Relaxed structures: LiCo2S2O2

The amount of P in LiCo2S2O2 was varied, by putting it in place of one O atom (site 2 of 3) in cells of 28 and 14 atoms. In each cell the atoms and the lattice relaxed.

LiCo2S2O2 (Cm), relaxed in LAK (VASP):
{"group": "Cm", "cell": {"a": 10.459, "b": 6.209, "c": 6.459, "beta": 123.45}, "sites": [["Co", "2a", 0.3786, 0, 0.0958], ["Co", "2a", 0.3796, 0, 0.6445], ["Co", "4b", 0.142, 0.2447, 0.6443], ["Li", "2a", 0.2063, 0.5, 0.1227], ["Li", "2a", 0.4675, 0.5, 0.0503], ["O", "2a", 0.1104, 0.5, 0.7978], ["O", "2a", 0.1611, 0, 0.4771], ["O", "4b", 0.3671, 0.2105, 0.8662], ["S", "2a", 0.1242, 0, 0.8825], ["S", "2a", 0.1311, 0.5, 0.3952], ["S", "4b", 0.3866, 0.2331, 0.3814]]}

LiCo2S2O2 (Cm), relaxed in PW91 (SIESTA):
{"group": "Cm", "cell": {"a": 10.503, "b": 6.142, "c": 6.428, "beta": 124.12}, "sites": [["Co", "2a", 0.3783, 0, 0.1014], ["Co", "2a", 0.3794, 0, 0.6424], ["Co", "4b", 0.1412, 0.2431, 0.6439], ["Li", "2a", 0.2016, 0.5, 0.1188], ["Li", "2a", 0.4664, 0.5, 0.0527], ["O", "2a", 0.107, 0.5, 0.7894], ["O", "2a", 0.1618, 0, 0.4771], ["O", "4b", 0.3692, 0.2139, 0.8679], ["S", "2a", 0.124, 0, 0.8832], ["S", "2a", 0.1337, 0.5, 0.3958], ["S", "4b", 0.3885, 0.2313, 0.3827]]}

P substituting for O (site 2 of 3) in LiCo2S2O2 (Cm), 25% P, spin-polarized, relaxed in PBEsol (VASP):
14
Lattice="5.6215 -3.0448 0.0672 5.6215 3.0448 0.0672 1.928 -3.0448 5.1894" pbc="T T T"
Li 10.703 0 0.185
Co 3.838 0 0.636
Li 7.486 0 1.321
S 3.039 -1.417 2.101
S 5.494 0 2.118
O 5.795 -3.045 2.162
S 8.661 -1.628 2.168
Co 4.883 -1.782 3.276
Co 10.504 -1.263 3.343
Co 7.44 -3.045 3.386
P 9.443 -3.045 4.228
O 6.447 -4.295 4.467
O 6.447 -1.795 4.467
S 3.906 -3.045 4.724

P substituting for O (site 2 of 3) in LiCo2S2O2 (Cm), 25% P, spin-polarized, relaxed in PW91 (SIESTA):
14
Lattice="5.6927 -3.1126 0.0786 5.6927 3.1126 0.0786 1.9621 -3.1126 5.2607" pbc="T T T"
Li 10.843 0 0.235
Co 3.885 0 0.643
Li 7.621 0 1.356
S 3.082 -1.443 2.132
S 5.591 0 2.122
O 5.848 -3.113 2.207
S 8.775 -1.67 2.211
Co 4.948 -1.791 3.331
Co 7.527 -3.113 3.439
Co 10.641 -1.321 3.409
P 9.562 -3.113 4.318
O 6.533 -4.393 4.538
O 6.533 -1.832 4.538
S 3.958 -3.113 4.78
